Computed properties of Sc2Ge2Se5 (Cm)

The starting structure is that of Ge2Sb2Te5 (Cm), with Sb replaced by Sc and Te replaced by Se.

Method
Our DFT code relaxed the cell in HSE06, with our DFT code's soft PAW datasets, plane waves to 420 eV, Gaussian smearing of 0.02 eV. That geometry also served for r2SCAN+SOC (our DFT code). A copy was also relaxed with r2SCAN (our DFT code).

Computing times, on virtual CPUs of a shared AMD EPYC server
Method | k-points | One run
HSE06 (our DFT code) | 5×5×4 | 86 s on 4 CPUs
r2SCAN (our DFT code) | 5×5×4 | 75 s on 1 CPU
OFR2 (VASP) | 5×5×4 | not given
r2SCAN+SOC (our DFT code) | 5×5×4 | 87 s on 2 CPUs
HISS (our DFT code) | 3×3×2 | 82 s on 1 CPU
One run is the wall time to compute the 9-atom cell from scratch, at fixed geometry with those k-points, plus any analysis of its bands, orbitals and charges, which differs between methods. Semilocal runs correct the energies, forces and stresses of HISS (our DFT code) for a coarse k-mesh, and a single run's time leaves them out.

Properties
Property | HSE06 | r2SCAN | r2SCAN+SOC
Band gap (eV) | 1.44 | 1.04 | 1.05
Formation energy (eV/atom) | −1.119 | −1.125 | n/a
Volume per atom (Å³) | 23.83 | 23.87 | n/a
Harmonic-mean hole mass (m_e) | n/a | 0.32 | 0.32

In HSE06 the gap is indirect.

Stability
At 0 K, PBEsol in our DFT code finds no imaginary vibration at the zone centre, though the machine-learned potential PET-OMat-S finds a vibration that is very soft or unstable.

Structure
{"space_group": "Cm (No. 8)", "abc_angstrom": [12.411, 5.522, 8.797], "angles": [90, 134.65, 90], "sites": [["Sc", "2a", 0.1032, 0, 0.4076], ["Sc", "2a", 0.9113, 0, 0.5996], ["Ge", "2a", 0.4861, 0, 0.0048], ["Ge", "2a", 0.2859, 0, 0.1999], ["Se", "2a", 0.3883, 0, 0.5854], ["Se", "2a", 0.1938, 0, 0.7823], ["Se", "2a", 0.0039, 0, 0.0019], ["Se", "2a", 0.8159, 0, 0.222], ["Se", "2a", 0.6115, 0, 0.3966]]}

Sc has 6 Se at 2.63 to 2.85 Å; Ge has 6 Se at 2.59 to 3.08 Å.